Relaxed structures: VCoB2

Films of VCoB2 with (100) faces were cut to different thicknesses. Each has the bulk's composition, and bare surfaces. Indices refer to the conventional cell of the ordered crystal (I-4m2). The in-plane lattice was held at the bulk's, and all atoms relaxed.

The (100) surface of VCoB2 (I-4m2), 4.4 Å film, relaxed in PBEsol:
24
Lattice="2.9556 0 0 0 15.0738 0 0 0 15.9557" pbc="T T F"
B 0 1.552 6.556
B 1.478 2.467 6.585
Co 1.478 4.55 6.633
B 0 5.995 6.554
V 0 8.372 6.592
Co 1.478 10.551 6.631
B 1.478 12.568 6.574
V 0 14.219 6.558
V 1.478 0.764 7.978
Co 0 2.934 7.978
B 0 4.975 7.978
V 1.478 6.77 7.978
B 1.478 9.025 7.978
B 0 10.101 7.978
Co 0 12.142 7.978
B 1.478 13.625 7.978
Co 1.478 4.55 9.323
Co 1.478 10.551 9.324
B 0 1.552 9.4
B 1.478 2.467 9.371
B 0 5.995 9.402
V 0 8.372 9.364
B 1.478 12.568 9.381
V 0 14.219 9.397

The (100) surface of VCoB2 (I-4m2), 5.9 Å film, relaxed in PBEsol:
32
Lattice="2.9556 0 0 0 15.0738 0 0 0 17.4335" pbc="T T F"
B 0 5.971 6.469
B 0 1.574 6.567
B 1.478 2.487 6.597
Co 1.478 4.551 6.605
V 0 8.379 6.554
Co 1.478 10.556 6.635
V 0 14.213 6.623
B 1.478 12.566 6.652
V 1.478 0.773 7.921
B 0 4.993 7.936
V 1.478 6.767 7.885
B 0 10.064 7.931
Co 0 2.953 7.995
B 1.478 9.028 7.962
Co 0 12.118 8.008
B 1.478 13.597 8.063
Co 1.478 4.581 9.425
B 0 6.06 9.371
Co 1.478 10.49 9.438
B 0 1.491 9.471
B 1.478 2.527 9.503
V 0 8.31 9.513
B 1.478 12.53 9.497
V 0 14.304 9.548
Co 0 3.019 10.798
B 0 5.029 10.782
V 1.478 6.676 10.81
B 0 10.024 10.836
Co 0 12.088 10.829
V 1.478 0.842 10.88
B 1.478 9.111 10.866
B 1.478 13.508 10.964

The (100) surface of VCoB2 (I-4m2), 7.4 Å film, relaxed in PBEsol:
40
Lattice="2.9556 0 0 0 15.0738 0 0 0 18.9113" pbc="T T F"
B 0 5.982 6.54
B 0 1.593 6.566
B 1.478 2.506 6.596
Co 1.478 4.557 6.63
V 0 8.379 6.558
Co 1.478 10.548 6.635
B 1.478 12.554 6.598
V 0 14.204 6.57
V 1.478 0.779 7.914
V 1.478 6.755 7.945
B 0 10.071 7.948
Co 0 2.956 8.014
B 0 5 7.992
B 1.478 9.025 7.969
Co 0 12.124 7.986
B 1.478 13.596 7.998
B 0 1.476 9.456
B 1.478 2.491 9.456
Co 1.478 4.561 9.456
B 0 6.04 9.456
V 0 8.34 9.456
Co 1.478 10.495 9.456
B 1.478 12.549 9.456
V 0 14.264 9.456
Co 0 2.956 10.897
B 0 5 10.919
B 1.478 9.025 10.942
Co 0 12.124 10.926
B 1.478 13.596 10.913
V 1.478 0.779 10.998
V 1.478 6.755 10.967
B 0 10.071 10.964
B 0 1.593 12.345
B 1.478 2.506 12.315
Co 1.478 4.557 12.281
Co 1.478 10.548 12.276
B 1.478 12.554 12.313
V 0 14.204 12.341
B 0 5.982 12.372
V 0 8.379 12.353
